Monoclinic TiNbSiGe from first principles

The starting structure is that of TiSi (Pmm2), with 1/2 of the Ti replaced by Nb and 1/2 of the Si replaced by Ge in one ordered arrangement.

Method
The DFT code relaxed the cell in PBE, with the DFT code's soft PAW datasets, plane waves to 420 eV, Gaussian smearing of 0.1 eV. A copy was also relaxed with the machine-learned potential PET-OMat-S.

Computing times, on virtual CPUs of a shared Intel Xeon (Granite Rapids) server
Method | k-points | One run
PBE | 11×11×9 | 2.4 min on 1 CPU
r2SCAN | 11×11×9 | 2 min on 1 CPU
PET-OMat-S | n/a | under 1 s on 1 CPU
One run is the wall time to compute the 4-atom cell from scratch, at fixed geometry with those k-points, plus any analysis of its bands, orbitals and charges, which differs between methods.

The relaxed crystal lies within 0.1 Å of the higher symmetry Imm2. In a test of crystals so near a higher symmetry, about one in twenty had stopped over 1 meV per atom short of its minimum. The density of states is a broadened average over interpolated bands, and can be 20% or more from the value at the Fermi level itself. The Fermi velocity is from interpolated bands, which at times puts it 10 to 20% too low.

Properties
Formation energy (eV/atom): PBE gives −0.412, PET-OMat-S gives −0.401
Volume per atom (Å³): PBE gives 15.97, PET-OMat-S gives 16.19
Bulk modulus (GPa): PET-OMat-S gives 128
Density of states at E_F (states/eV per atom): PBE gives 0.46
Highest phonon at Γ (cm⁻¹): PBE gives 371, PET-OMat-S gives 396
Mean Fermi velocity (10⁵ m/s): PBE gives 4.9

It has no band gap in PBE, and the states at the Fermi level are mainly Ti d and Nb d.

Stability
At 0 K, PBE finds a vibration that is very soft or unstable.

Structure
{"space_group": "Cm (No. 8)", "abc_angstrom": [8.897, 3.619, 4.658], "angles": [90, 121.56, 90], "sites": [["Si", "2a", 0.755, 0, 0.2021], ["Ti", "2a", 0.4912, 0, 0.4418], ["Ge", "2a", 0.2453, 0, 0.6942], ["Nb", "2a", 0.0085, 0, 0.9589]]}